Computed properties of CsMnInCl6 (P312)

The starting structure is a calculated one from the Alexandria database (agm005074118).

We optimised the atoms and lattice with plane-wave HSE06 in our DFT code, keeping the symmetry. For comparison we relaxed it with r2SCAN (our DFT code) and the machine-learned potential PET-OMat-S.

Computing times, on virtual CPUs of a shared AMD EPYC server
Method | k-points | One run
HSE06 (our DFT code) | 5×5×3 | 1.7 min on 4 CPUs
r2SCAN (our DFT code) | 5×5×3 | 92 s on 1 CPU
r2SCAN+rVV10 (our DFT code) | 5×5×3 | 2.3 min on 2 CPUs
PET-OMat-S | n/a | under 1 s on 1 CPU
PBEsol+DMFT (w2dynamics) | 6×6×4 | not given
One run is the wall time to compute the 9-atom cell from scratch, at fixed geometry with those k-points, plus any analysis of its bands, orbitals and charges, which differs between methods. DMFT's k-points and times are for primitive cells, which can have fewer atoms, and one run covers its bands and all the iterations of its loop.

The formation energy's elemental references include antiferromagnetic fcc Mn. Bulk CsMnInCl6 was computed with parallel spins. At its relaxed geometry under PBEsol, the lower of two antiparallel starts ends within 15 meV per magnetic atom, so the true order is left open.

Property | HSE06 | r2SCAN | PET-OMat-S
Band gap (eV) | 4.15 | 2.83 | n/a
Formation energy (eV/atom) | −1.615 | −1.715 | −1.541
Spin moment per atom (μB) | 0.56 | 0.56 | n/a
Volume per atom (Å³) | 33.33 | 32.86 | 33.72
Bulk modulus (GPa) | n/a | n/a | 15

PBEsol in our DFT code disagrees on the band gap, giving 1.68 eV. vdW-DF2 typically makes a semiconductor's gap 1.0 eV too narrow. VdW-DF2 in the program VASP disagrees on the band gap, giving 1.71 eV. Dynamical mean-field theory (PBEsol+DMFT in w2dynamics; U = 6.8 eV and J = 0.76 eV on Mn d; a static U of 4 eV on Cl p) describes the paramagnet at 600 K. Such results depend on U and J, and a gap is typically 0.6 eV off. The paramagnet is an insulator, whose states are 40% Mn d just below the gap and 0% just above. It has a gap of about 3.7 eV and unscreened d moments of up to 4.9 μB.

At 0 K, PBEsol in our DFT code finds no imaginary vibration at the zone centre.

The crystal is trigonal (P312). Its primitive cell in fractional coordinates:
a, b, c = 6.65, 6.65, 7.833 Å; α, β, γ = 90°, 90°, 120°
Cl 0.9976 0.374 0.6849
Cl 0.626 0.6236 0.6849
Cl 0.3764 0.0024 0.6849
Cl 0.626 0.0024 0.3151
Cl 0.3764 0.374 0.3151
Cl 0.9976 0.6236 0.3151
Mn 0.3333 0.6667 0.5
In 0.6667 0.3333 0.5
Cs 0 0 0